Computed properties of HfMoC (Fmmm)

The starting structure is that of Ta2Si (I4/mcm), with Ta replaced by equal parts of Hf and Mo and Si replaced by C in one ordered arrangement.

The geometry is from PBEsol (our DFT code, 420 eV cutoff) under symmetry constraints. Values from the hybrid HSE06 (our DFT code) follow a separate relaxation.

Computing times, on virtual CPUs of a shared AMD EPYC server
Method | k-points | One run
PBEsol (our DFT code) | 10×10×10 | 50 s on 1 CPU
r2SCAN (our DFT code) | 10×10×10 | 91 s on 1 CPU
r2SCAN-L (VASP) | 10×10×10 | not given
HSE06 (our DFT code) | 8×8×8 | 46 s on 6 CPUs
PBEsol+DMFT (w2dynamics) | 10×10×10 | not given
One run is the wall time to compute the 6-atom cell from scratch, at fixed geometry with those k-points, plus any analysis of its bands, orbitals and charges, which differs between methods. DMFT's k-points and times are for primitive cells, which can have fewer atoms, and one run covers its bands and all the iterations of its loop.

The formation energy's elemental references include diamond-cubic C. The plasma energy is the unscreened one, from the bands' slopes on the Fermi surface, which was sampled on a fine grid of its own, and not on the k-mesh. It is not the plasmon's energy, which is shifted by transitions between bands. Among metals that have been measured, Drude fits to optical data mostly come within 10% of such values for simple and noble metals. They are up to about 40% lower for transition metals and their compounds, and lower still for strongly correlated ones. The mean over directions is a root mean square. Spin-orbit coupling can matter with Hf: in tests on metals with 5d elements, it lowered the plasma energy by 5% typically and 17% at most. The resistivity is only the part that phonons cause in a perfect, ordered crystal, by the Boltzmann equation with harmonic phonons and no thermal expansion. In tests, half of 74 compounds measured 1.1 to 2 times r2SCAN's value, or 1.2 to 2.1 times PBEsol's, in part from their defects. A quarter measured more, carbides often several times as much, and a few about a third less than was computed. Spin-orbit coupling is left out, and can matter with Hf: in tests with Ta, W, Re, Ir and Pt, leaving it out put the resistivity 4 to 36% low. The mean over directions is the inverse of the mean conductivity, and is near a polycrystal's value. HSE06 tends to make a metal's bands too wide and its moments too large, so a GGA is often nearer to measurement.

The crystal is orthorhombic (Fmmm). Its primitive cell in fractional coordinates:
a, b, c = 5.494, 4.61, 4.66 Å; α, β, γ = 72.69°, 53.23°, 54.08°
C 0.25 0.25 0.25
C 0.75 0.75 0.75
Mo 0.3232 0.6768 0.3232
Mo 0.6768 0.3232 0.6768
Hf 0.1776 0.1776 0.8224
Hf 0.8224 0.8224 0.1776

Formation energy (eV/atom): PBEsol gives −0.072, HSE06 gives 0.025
Volume per atom (Å³): PBEsol gives 12.71, HSE06 gives 12.89
Resistivity from phonons at 300 K (mean over directions), in μΩ cm: PBEsol gives 42.2
Drude plasma energy (mean over directions), in eV: PBEsol gives 4.40

It has no band gap in PBEsol, and the states at the Fermi level are mainly Mo d and Hf d. It has none in HSE06 either. Dynamical mean-field theory (PBEsol+DMFT in w2dynamics; U = 3.2 eV and J = 0.53 eV on Mo d) describes the paramagnet at 600 K. Such results depend on U and J. The paramagnet is a Fermi liquid. It has a mass enhancement of 1.1 and no large unscreened d moment.

At 0 K, PBEsol finds no imaginary vibration in a supercell of 384 atoms, though r2SCAN in our DFT code finds an imaginary vibration in a supercell of 384 atoms, which may only come from too few k-points.